Computed properties of Ta2Ti3C5 (Immm)

The starting structure is that of TiC (Fm-3m), with 2/5 of the Ti replaced by Ta in one ordered arrangement.

Structure relaxed by r2SCAN in our DFT code. Relaxed separately: PBEsol (our DFT code) and the machine-learned potential PET-OMat-S.

Computing times, on virtual CPUs of a shared AMD EPYC server
Method | k-points | One run
r2SCAN (our DFT code) | 10×10×10 | 94 s on 1 CPU
r2SCAN (VASP) | 10×10×10 | not given
PBEsol (our DFT code) | 10×10×10 | 67 s on 1 CPU
r2SCAN+rVV10 (our DFT code) | 10×10×10 | 66 s on 1 CPU
HSE06 (our DFT code) | 10×10×10 | 1.9 min on 12 CPUs
PET-OMat-S | n/a | under 1 s on 1 CPU
One run is the wall time to compute the 10-atom cell from scratch, at fixed geometry with those k-points, plus any analysis of its bands, orbitals and charges, which differs between methods.

The formation energy's elemental references include diamond-cubic C. The density of states is a broadened average over interpolated bands, and can be 20% or more from the value at the Fermi level itself.

The crystal is orthorhombic (Immm). Its primitive cell in JSON:
{"lattice_angstrom": [[-3.1019, 0.0, 0.0], [0.0, 4.3871, 0.0], [1.551, -2.1936, -7.7531]], "species": ["C", "C", "C", "C", "C", "Ti", "Ti", "Ti", "Ta", "Ta"], "fractional": [[0.2013, 0.7013, 0.4026], [0.0, 0.5, 0.0], [0.7987, 0.2987, 0.5974], [0.5999, 0.0999, 0.1998], [0.4001, 0.9001, 0.8002], [0.2012, 0.2012, 0.4023], [0.0, 0.0, 0.0], [0.7988, 0.7988, 0.5977], [0.3991, 0.3991, 0.7982], [0.6009, 0.6009, 0.2018]]}

Property | r2SCAN | PBEsol | PET-OMat-S
Formation energy (eV/atom) | −0.992 | −0.892 | −0.847
Volume per atom (Å³) | 10.55 | 10.35 | 10.63
Bulk modulus (GPa) | n/a | 299 | 273
Density of states at E_F (states/eV per atom) | 0.27 | 0.28 | n/a
Shear modulus (GPa) | n/a | 219 | 182
Debye temperature from elasticity (K) | n/a | 741 | 680
Highest phonon at Γ (cm⁻¹) | n/a | 686 | 661

It has no band gap in r2SCAN, and the states at the Fermi level are mainly Ti d and Ta d. It has none in HSE06 either.

At 0 K, PBEsol finds no imaginary vibration at the zone centre.